Computed properties of BeZnGe2N4 (Ama2)

This crystal was modelled from BeZnGe2N4 (I-4) by rearranging the Be and Ge atoms into a pattern of space group Ama2.

Structure relaxed by HSE06 in the program VASP. Relaxed separately: r2SCAN (VASP) and the machine-learned potential PET-OMAD-S.

Computing times, on virtual CPUs of a shared Intel Xeon server
Method | k-points | One run
HSE06 (VASP) | 3×3×3 | 7.8 min on 16 CPUs
r2SCAN (VASP) | 5×5×4 | 4.3 min on 4 CPUs
LAK (VASP) | 5×5×4 | 13 min on 1 CPU
MGGAC (VASP) | 5×5×4 | 5.6 min on 2 CPUs
DD-r2SCANH (VASP) | 3×3×3 | 5.5 min on 16 CPUs
PET-OMAD-S | n/a | under 1 s on 1 CPU
One run is the wall time to compute the 16-atom cell from scratch, at fixed geometry with those k-points, plus any analysis of its bands, orbitals and charges, which differs between methods. One run of DD-r2SCANH (VASP) leaves out the run for its permittivity. Semilocal runs correct the energies, forces and stresses of HSE06 (VASP) for a coarse k-mesh, and a single run's time leaves them out.

The HSE06 k-mesh is coarse, which can put its gap about 0.05 eV off.

The crystal is orthorhombic (Ama2). Its primitive cell in extended XYZ format, in Å:
16
Lattice="2.1846 2.1846 -4.3164 2.1846 2.1846 4.3164 4.3631 -4.3631 0" pbc="T T T"
Be 2.183 0.002 2.102
Be 4.365 -2.18 2.102
Ge 4.365 -2.18 -2.116
Ge 2.123 2.123 0.008
Ge 2.243 -2.12 0.008
Ge 2.183 0.002 -2.116
N 3.228 1.184 -1.161
N 5.367 -1.041 3.156
N 1.162 1.162 1.207
N 5.523 1.16 1.111
N 5.547 -1.135 -1.161
N 3.322 1.004 3.156
N 3.212 3.212 1.111
N 3.204 -1.159 1.207
Zn 0.045 0.045 0.01
Zn 4.322 -0.041 0.01

Method | Band gap (eV) | Formation energy (eV/atom) | Volume per atom (Å³) | Bulk modulus (GPa)
HSE06 | 3.10 | −0.403 | 10.29 | n/a
r2SCAN | 2.08 | −0.480 | 10.35 | n/a
PET-OMAD-S | n/a | −0.466 | 10.28 | 181

In HSE06 the gap is direct in this ordered cell; the valence edge is mainly N p; the conduction edge is mainly N s and Ge s. In VASP, PBEsol gives a formation energy of −0.460 eV/atom (while in GPAW it gives −0.418 eV/atom).

At 0 K, PET-OMAD-S finds no imaginary vibration in a supercell of 64 atoms. In HSE06 another ordering, of space group I-42m, lies 75 meV/atom lower.